Relaxed structures: YCo2P2

In YCo2P2, one P atom in 12 was replaced by C or Bi. All runs used one cell of 30 atoms, in which the atoms and the lattice relaxed.

YCo2P2 (P-3m1), relaxed in HSE06:
{"group": "P-3m1", "cell": {"a": 3.692, "c": 6.31}, "sites": [["Co", "2d", "1/3", "2/3", 0.368], ["P", "2d", "1/3", "2/3", 0.7075], ["Y", "1a", 0, 0, 0]]}

YCo2P2 (P-3m1), relaxed in HISS:
{"group": "P-3m1", "cell": {"a": 3.675, "c": 6.284}, "sites": [["Co", "2d", "1/3", "2/3", 0.6319], ["P", "2d", "1/3", "2/3", 0.2946], ["Y", "1a", 0, 0, 0]]}

C substituting for P in YCo2P2 (P-3m1), 1 in 12, relaxed in r2SCAN:
{"group": "P31m", "cell": {"a": 6.383, "c": 12.641}, "sites": [["C", "1a", 0, 0, 0.6498], ["Co", "1a", 0, 0, 0.3175], ["Co", "1a", 0, 0, 0.8037], ["Co", "2b", "1/3", "2/3", 0.3175], ["Co", "2b", "1/3", "2/3", 0.8153], ["Co", "3c", 0, 0.6664, 0.1852], ["Co", "3c", 0, 0.6957, 0.6794], ["P", "1a", 0, 0, 0.1449], ["P", "2b", "1/3", "2/3", 0.1454], ["P", "2b", "1/3", "2/3", 0.6463], ["P", "3c", 0, 0.6661, 0.3576], ["P", "3c", 0, 0.6695, 0.8522], ["Y", "3c", 0, 0.3271, 0.5052], ["Y", "3c", 0, 0.3331, 0.9987]]}

C substituting for P in YCo2P2 (P-3m1), 1 in 12, relaxed in PBEsol:
{"group": "P31m", "cell": {"a": 6.341, "c": 12.536}, "sites": [["C", "1a", 0, 0, 0.6491], ["Co", "1a", 0, 0, 0.3177], ["Co", "1a", 0, 0, 0.8043], ["Co", "2b", "1/3", "2/3", 0.3177], ["Co", "2b", "1/3", "2/3", 0.8155], ["Co", "3c", 0, 0.6665, 0.185], ["Co", "3c", 0, 0.6956, 0.6792], ["P", "1a", 0, 0, 0.144], ["P", "2b", "1/3", "2/3", 0.1444], ["P", "2b", "1/3", "2/3", 0.6454], ["P", "3c", 0, 0.6659, 0.3586], ["P", "3c", 0, 0.6693, 0.853], ["Y", "3c", 0, 0.3263, 0.5052], ["Y", "3c", 0, 0.3331, 0.9987]]}

C substituting for P in YCo2P2 (P-3m1), 1 in 12, relaxed in HSE06:
{"group": "P31m", "cell": {"a": 6.341, "c": 12.57}, "sites": [["C", "1a", 0, 0, 0.6494], ["Co", "1a", 0, 0, 0.3169], ["Co", "1a", 0, 0, 0.8041], ["Co", "2b", "1/3", "2/3", 0.3176], ["Co", "2b", "1/3", "2/3", 0.8158], ["Co", "3c", 0, 0.6651, 0.1852], ["Co", "3c", 0, 0.7009, 0.6793], ["P", "1a", 0, 0, 0.1456], ["P", "2b", "1/3", "2/3", 0.1468], ["P", "2b", "1/3", "2/3", 0.6481], ["P", "3c", 0, 0.667, 0.3565], ["P", "3c", 0, 0.6685, 0.8511], ["Y", "3c", 0, 0.3291, 0.5049], ["Y", "3c", 0, 0.3314, 0.9987]]}

Bi substituting for P in YCo2P2 (P-3m1), 1 in 12, relaxed in r2SCAN:
{"group": "P31m", "cell": {"a": 6.522, "c": 12.825}, "sites": [["Bi", "1a", 0, 0, 0.6536], ["Co", "1a", 0, 0, 0.3134], ["Co", "1a", 0, 0, 0.8477], ["Co", "2b", "1/3", "2/3", 0.3134], ["Co", "2b", "1/3", "2/3", 0.8164], ["Co", "3c", 0, 0.621, 0.6883], ["Co", "3c", 0, 0.6672, 0.1822], ["P", "1a", 0, 0, 0.1445], ["P", "2b", "1/3", "2/3", 0.1445], ["P", "2b", "1/3", "2/3", 0.6402], ["P", "3c", 0, 0.66, 0.857], ["P", "3c", 0, 0.6688, 0.3512], ["Y", "3c", 0, 0.333, 0.0018], ["Y", "3c", 0, 0.3436, 0.4901]]}

Bi substituting for P in YCo2P2 (P-3m1), 1 in 12, relaxed in PBEsol:
{"group": "P31m", "cell": {"a": 6.481, "c": 12.706}, "sites": [["Bi", "1a", 0, 0, 0.6531], ["Co", "1a", 0, 0, 0.314], ["Co", "1a", 0, 0, 0.848], ["Co", "2b", "1/3", "2/3", 0.3136], ["Co", "2b", "1/3", "2/3", 0.8169], ["Co", "3c", 0, 0.6209, 0.688], ["Co", "3c", 0, 0.6672, 0.1818], ["P", "1a", 0, 0, 0.1435], ["P", "2b", "1/3", "2/3", 0.1435], ["P", "2b", "1/3", "2/3", 0.6389], ["P", "3c", 0, 0.6604, 0.8579], ["P", "3c", 0, 0.6687, 0.352], ["Y", "3c", 0, 0.3336, 0.0019], ["Y", "3c", 0, 0.3438, 0.4903]]}

Bi substituting for P in YCo2P2 (P-3m1), 1 in 12, relaxed in HSE06:
{"group": "P31m", "cell": {"a": 6.486, "c": 12.729}, "sites": [["Bi", "1a", 0, 0, 0.6658], ["Co", "1a", 0, 0, 0.313], ["Co", "1a", 0, 0, 0.8617], ["Co", "2b", "1/3", "2/3", 0.3141], ["Co", "2b", "1/3", "2/3", 0.8138], ["Co", "3c", 0, 0.6147, 0.6855], ["Co", "3c", 0, 0.6692, 0.1825], ["P", "1a", 0, 0, 0.1442], ["P", "2b", "1/3", "2/3", 0.1462], ["P", "2b", "1/3", "2/3", 0.6386], ["P", "3c", 0, 0.6603, 0.8533], ["P", "3c", 0, 0.6678, 0.3503], ["Y", "3c", 0, 0.3348, 0.0017], ["Y", "3c", 0, 0.3367, 0.49]]}

Bi substituting for P in YCo2P2 (P-3m1), 1 in 12, relaxed in HISS:
{"group": "P31m", "cell": {"a": 6.457, "c": 12.677}, "sites": [["Bi", "1a", 0, 0, 0.6682], ["Co", "1a", 0, 0, 0.3125], ["Co", "1a", 0, 0, 0.8638], ["Co", "2b", "1/3", "2/3", 0.3141], ["Co", "2b", "1/3", "2/3", 0.8132], ["Co", "3c", 0, 0.6138, 0.6852], ["Co", "3c", 0, 0.6699, 0.1827], ["P", "1a", 0, 0, 0.1448], ["P", "2b", "1/3", "2/3", 0.1473], ["P", "2b", "1/3", "2/3", 0.6394], ["P", "3c", 0, 0.6609, 0.8521], ["P", "3c", 0, 0.6679, 0.3493], ["Y", "3c", 0, 0.3353, 0.0018], ["Y", "3c", 0, 0.3355, 0.4898]]}
